Relaxed structures: C6H8N8O8

In C6H8N8O8 at 3 GPa, every O atom was replaced by S, Se or Te. Each began in the structure of C6H8N8O8, and the atoms and the lattice relaxed at 3 GPa within its symmetry.

C6H8N8O8 (C2/m), at 3 GPa, relaxed in r2SCAN+D3(BJ):
{"group": "C2/m", "cell": {"a": 11.476, "b": 9.686, "c": 4.908, "beta": 112.45}, "sites": [["C", "4h", 0, 0.0737, 0.5], ["C", "8j", 0.0815, 0.1108, 0.7904], ["H", "4i", 0.1012, 0.5, 0.4891], ["H", "4i", 0.2437, 0, 0.339], ["H", "8j", 0.1853, 0.4119, 0.341], ["N", "4i", 0.129, 0, 0.958], ["N", "4i", 0.183, 0.5, 0.4556], ["N", "8j", 0.111, 0.2401, 0.9308], ["O", "8j", 0.0653, 0.346, 0.7954], ["O", "8j", 0.1821, 0.2408, 0.1966]]}

C6H8N8O8 (C2/m), at 3 GPa, relaxed in HSE06+D3(BJ):
{"group": "C2/m", "cell": {"a": 11.798, "b": 9.632, "c": 4.954, "beta": 113.4}, "sites": [["C", "4h", 0, 0.0739, 0.5], ["C", "8j", 0.0805, 0.1111, 0.79], ["H", "4i", 0.1062, 0.5, 0.4995], ["H", "4i", 0.2414, 0, 0.3342], ["H", "8j", 0.1857, 0.4119, 0.3472], ["N", "4i", 0.1272, 0, 0.9562], ["N", "4i", 0.1847, 0.5, 0.4627], ["N", "8j", 0.1103, 0.2411, 0.9288], ["O", "8j", 0.0636, 0.3458, 0.7944], ["O", "8j", 0.1823, 0.2429, 0.1896]]}

C6H8N8S8 (C2/m), at 3 GPa, relaxed in r2SCAN+D3(BJ):
{"group": "C2/m", "cell": {"a": 14.663, "b": 10.574, "c": 4.718, "beta": 104.55}, "sites": [["C", "4h", 0, 0.0666, 0.5], ["C", "8j", 0.0752, 0.1026, 0.3775], ["H", "4i", 0.1563, 0.5, 0.5475], ["H", "4i", 0.231, 0, 0.2519], ["H", "8j", 0.1839, 0.4207, 0.8657], ["N", "4i", 0.1215, 0, 0.3115], ["N", "4i", 0.1972, 0.5, 0.7566], ["N", "8j", 0.0977, 0.2218, 0.3138], ["S", "8j", 0.0154, 0.3378, 0.3067], ["S", "8j", 0.1933, 0.2626, 0.1951]]}

C6H8N8S8 (C2/m), at 3 GPa, relaxed in HSE06+D3(BJ):
{"group": "C2/m", "cell": {"a": 14.567, "b": 10.594, "c": 4.666, "beta": 105.06}, "sites": [["C", "4h", 0, 0.0663, 0.5], ["C", "8j", 0.0758, 0.1021, 0.3805], ["H", "4i", 0.153, 0.5, 0.5708], ["H", "4i", 0.2315, 0, 0.2421], ["H", "8j", 0.1865, 0.4209, 0.892], ["N", "4i", 0.1225, 0, 0.3165], ["N", "4i", 0.1977, 0.5, 0.7782], ["N", "8j", 0.0983, 0.2209, 0.3183], ["S", "8j", 0.0163, 0.336, 0.306], ["S", "8j", 0.1949, 0.2601, 0.2042]]}

C6H8N8Se8 (C2/m), at 3 GPa, relaxed in r2SCAN+D3(BJ):
{"group": "C2/m", "cell": {"a": 14.452, "b": 12.235, "c": 4.296, "beta": 101.92}, "sites": [["C", "4h", 0, 0.056, 0.5], ["C", "8j", 0.0705, 0.0909, 0.7696], ["H", "4i", 0.1868, 0, 0.2914], ["H", "4i", 0.1948, 0.5, 0.5453], ["H", "8j", 0.2338, 0.0678, 0.6415], ["N", "4i", 0.1117, 0, 0.9318], ["N", "4i", 0.2396, 0, 0.5101], ["N", "8j", 0.0906, 0.1949, 0.8263], ["Se", "8j", 0.0624, 0.4027, 0.7313], ["Se", "8j", 0.1838, 0.2356, 0.1558]]}

C6H8N8Se8 (C2/m), at 3 GPa, relaxed in rVV10:
{"group": "C2/m", "cell": {"a": 15.155, "b": 12.334, "c": 4.131, "beta": 101.54}, "sites": [["C", "4h", 0, 0.0556, 0.5], ["C", "8j", 0.0708, 0.0907, 0.7711], ["H", "4i", 0.1911, 0, 0.3007], ["H", "4i", 0.1939, 0.5, 0.5433], ["H", "8j", 0.2389, 0.0681, 0.6611], ["N", "4i", 0.1128, 0, 0.9319], ["N", "4i", 0.2436, 0, 0.5221], ["N", "8j", 0.0889, 0.1945, 0.8349], ["Se", "8j", 0.0648, 0.4016, 0.7348], ["Se", "8j", 0.1805, 0.2384, 0.1738]]}

C6H8N8Se8 (C2/m), at 3 GPa, relaxed in HSE06+D3(BJ):
{"group": "C2/m", "cell": {"a": 14.312, "b": 12.197, "c": 4.315, "beta": 102.26}, "sites": [["C", "4h", 0, 0.0557, 0.5], ["C", "8j", 0.0722, 0.091, 0.7688], ["H", "4i", 0.1902, 0, 0.2914], ["H", "4i", 0.1908, 0.5, 0.5423], ["H", "8j", 0.2365, 0.068, 0.6395], ["N", "4i", 0.1136, 0, 0.9295], ["N", "4i", 0.2427, 0, 0.5097], ["N", "8j", 0.0928, 0.1947, 0.8205], ["Se", "8j", 0.0621, 0.4025, 0.7273], ["Se", "8j", 0.1867, 0.2358, 0.1513]]}
